Relaxed structures: MgIn2GeO6

One point defect at a time was put into MgIn2GeO6: O vacancy (site 1 of 2); Mg vacancy; In-on-Mg antisite. The perfect cell has 40 atoms. Its lattice was held, and the atoms relaxed.

A neutral O vacancy (site 1 of 2) in MgIn2GeO6 (R3), 40-atom cell, relaxed in r2SCAN:
39
Lattice="5.2485 3.0302 -4.6129 0 6.0604 4.6129 5.2485 -3.0302 4.6129" pbc="T T T"
O 4.216 1.283 -1.462
O 7.269 3.013 -1.421
O 4.237 4.733 -1.449
In 5.282 2.999 -0.803
Mg 0.026 0.008 0.013
O 3.452 -0.259 0.942
O 8.736 -0.308 0.932
O 5.991 4.205 0.922
O 3.26 6.196 0.931
O 0.649 1.669 0.965
O 5.862 1.669 0.953
O 9.004 3.163 0.956
O 6.357 7.709 0.962
In 2.804 1.807 1.336
In 7.891 1.501 1.547
In 5.249 6.055 1.6
Ge 5.311 2.987 2.27
O 7.238 -0.009 3.118
O 6.911 2.834 3.14
O 4.596 4.499 3.119
O 4.222 -1.746 3.156
O 4.316 1.748 3.22
O 1.601 2.81 3.185
O 9.895 4.512 3.158
O 1.618 6.289 3.15
O 6.858 6.296 3.159
In 7.899 4.586 3.849
In 5.241 -0.034 3.883
In 2.599 4.543 3.885
Mg 2.612 1.503 4.535
Mg 7.825 1.565 4.53
Mg 5.229 6.039 4.625
O 6.372 4.644 5.534
O 6.129 1.225 5.561
O 3.226 3.184 5.563
In 5.214 3.007 6.213
Ge 5.274 -0.03 6.82
Ge 7.852 4.524 6.792
Ge 2.612 4.607 6.808

A neutral O vacancy (site 1 of 2) in MgIn2GeO6 (R3), 40-atom cell, relaxed in PBEsol:
39
Lattice="5.2582 3.0358 -4.6163 0 6.0717 4.6163 5.2582 -3.0358 4.6163" pbc="T T T"
O 4.228 1.283 -1.455
O 7.283 3.029 -1.427
O 4.241 4.738 -1.447
In 5.295 3.004 -0.812
Mg 0.025 0.008 0.012
O 3.455 -0.26 0.935
O 8.751 -0.307 0.933
O 5.998 4.214 0.918
O 3.268 6.209 0.931
O 0.652 1.672 0.963
O 5.872 1.677 0.95
O 9.019 3.169 0.954
O 6.367 7.719 0.96
In 2.805 1.8 1.34
In 7.906 1.504 1.545
In 5.257 6.066 1.599
Ge 5.324 2.993 2.274
O 7.255 -0.004 3.13
O 6.931 2.838 3.146
O 4.603 4.513 3.122
O 4.235 -1.751 3.162
O 4.317 1.747 3.22
O 1.612 2.812 3.187
O 9.913 4.527 3.165
O 1.615 6.297 3.156
O 6.865 6.306 3.166
In 5.252 -0.033 3.883
In 2.603 4.551 3.882
In 7.914 4.596 3.85
Mg 2.615 1.506 4.543
Mg 7.844 1.564 4.538
Mg 5.238 6.051 4.629
O 6.384 4.651 5.538
O 6.141 1.228 5.566
O 3.234 3.189 5.566
In 5.224 3.013 6.214
Ge 5.284 -0.028 6.826
Ge 7.866 4.532 6.8
Ge 2.617 4.613 6.813

A neutral Mg vacancy in MgIn2GeO6 (R3), 40-atom cell, spin-polarized, relaxed in r2SCAN:
{"group": "R3", "cell": {"a": 10.497, "c": 13.839}, "sites": [["Ge", "3a", 0, 0, 0.5074], ["Ge", "9b", 0.0019, 0.5013, 0.5075], ["In", "3a", 0, 0, 0.1999], ["In", "3a", 0, 0, 0.7202], ["In", "9b", 0.0027, 0.503, 0.2189], ["In", "9b", 0.005, 0.5038, 0.7223], ["Mg", "9b", 0.0019, 0.5009, 0.0016], ["O", "9b", 0.0006, 0.3098, 0.771], ["O", "9b", 0.0223, 0.857, 0.4398], ["O", "9b", 0.0301, 0.6844, 0.9353], ["O", "9b", 0.0333, 0.1992, 0.9325], ["O", "9b", 0.1453, 0.6669, 0.442], ["O", "9b", 0.1498, 0.0157, 0.5992], ["O", "9b", 0.1543, 0.4707, 0.9314], ["O", "9b", 0.1769, 0.1488, 0.1087]]}

A neutral Mg vacancy in MgIn2GeO6 (R3), 40-atom cell, spin-polarized, relaxed in PBEsol:
{"group": "R3", "cell": {"a": 10.516, "c": 13.849}, "sites": [["Ge", "3a", 0, 0, 0.5076], ["Ge", "9b", 0.0021, 0.5007, 0.5083], ["In", "3a", 0, 0, 0.2008], ["In", "3a", 0, 0, 0.721], ["In", "9b", 0.0017, 0.5021, 0.2192], ["In", "9b", 0.0056, 0.5037, 0.722], ["Mg", "9b", 0.0023, 0.5009, 0.0014], ["O", "9b", 0.0219, 0.856, 0.4398], ["O", "9b", 0.0239, 0.3569, 0.4373], ["O", "9b", 0.0299, 0.6845, 0.9355], ["O", "9b", 0.0329, 0.1974, 0.9325], ["O", "9b", 0.145, 0.6672, 0.4412], ["O", "9b", 0.1494, 0.0149, 0.5995], ["O", "9b", 0.1554, 0.472, 0.9312], ["O", "9b", 0.1767, 0.1484, 0.1083]]}

A neutral In-on-Mg antisite in MgIn2GeO6 (R3), 40-atom cell, relaxed in r2SCAN:
{"group": "R3", "cell": {"a": 10.497, "c": 13.839}, "sites": [["Ge", "3a", 0, 0, 0.5084], ["Ge", "9b", 0.1668, 0.8326, 0.8414], ["In", "3a", 0, 0, 0.0014], ["In", "3a", 0, 0, 0.2255], ["In", "3a", 0, 0, 0.7213], ["In", "9b", 0.0044, 0.5032, 0.2165], ["In", "9b", 0.169, 0.3409, 0.0569], ["Mg", "9b", 0.1668, 0.8319, 0.3332], ["O", "9b", 0.0015, 0.8092, 0.7732], ["O", "9b", 0.0028, 0.3083, 0.7715], ["O", "9b", 0.0289, 0.8637, 0.437], ["O", "9b", 0.0289, 0.1894, 0.9328], ["O", "9b", 0.0322, 0.6862, 0.9334], ["O", "9b", 0.1503, 0.0177, 0.5973], ["O", "9b", 0.1511, 0.4679, 0.9322], ["O", "9b", 0.1667, 0.1472, 0.1086]]}

A neutral In-on-Mg antisite in MgIn2GeO6 (R3), 40-atom cell, relaxed in PBEsol:
{"group": "R3", "cell": {"a": 10.516, "c": 13.849}, "sites": [["Ge", "3a", 0, 0, 0.5082], ["Ge", "9b", 0.1668, 0.8326, 0.8413], ["In", "3a", 0, 0, 0.0009], ["In", "3a", 0, 0, 0.2254], ["In", "3a", 0, 0, 0.7213], ["In", "9b", 0.0044, 0.5034, 0.2166], ["In", "9b", 0.1687, 0.3408, 0.0572], ["Mg", "9b", 0.1667, 0.8318, 0.333], ["O", "9b", 0.0009, 0.8092, 0.773], ["O", "9b", 0.0019, 0.3078, 0.7713], ["O", "9b", 0.0285, 0.1899, 0.9334], ["O", "9b", 0.0289, 0.8632, 0.4366], ["O", "9b", 0.032, 0.6865, 0.9336], ["O", "9b", 0.1501, 0.0171, 0.5974], ["O", "9b", 0.1513, 0.4681, 0.9323], ["O", "9b", 0.1658, 0.1472, 0.1086]]}
